Relaxed structures: GeSiC2

In GeSiC2, every Si atom was replaced by Sn or Pb. Each began in the structure of GeSiC2, and the atoms and the lattice relaxed within its symmetry.

GeSnC2 (P-6m2), unstable to distortion according to a learned potential, relaxed in rev-vdW-DF2 (Quantum ESPRESSO) (doubtful):
{"group": "P-6m2", "cell": {"a": 3.445, "c": 6.806}, "sites": [["C", "1b", 0, 0, 0.5], ["C", "1c", "1/3", "2/3", 0], ["Ge", "1a", 0, 0, 0], ["Sn", "1f", "2/3", "1/3", 0.5]]}
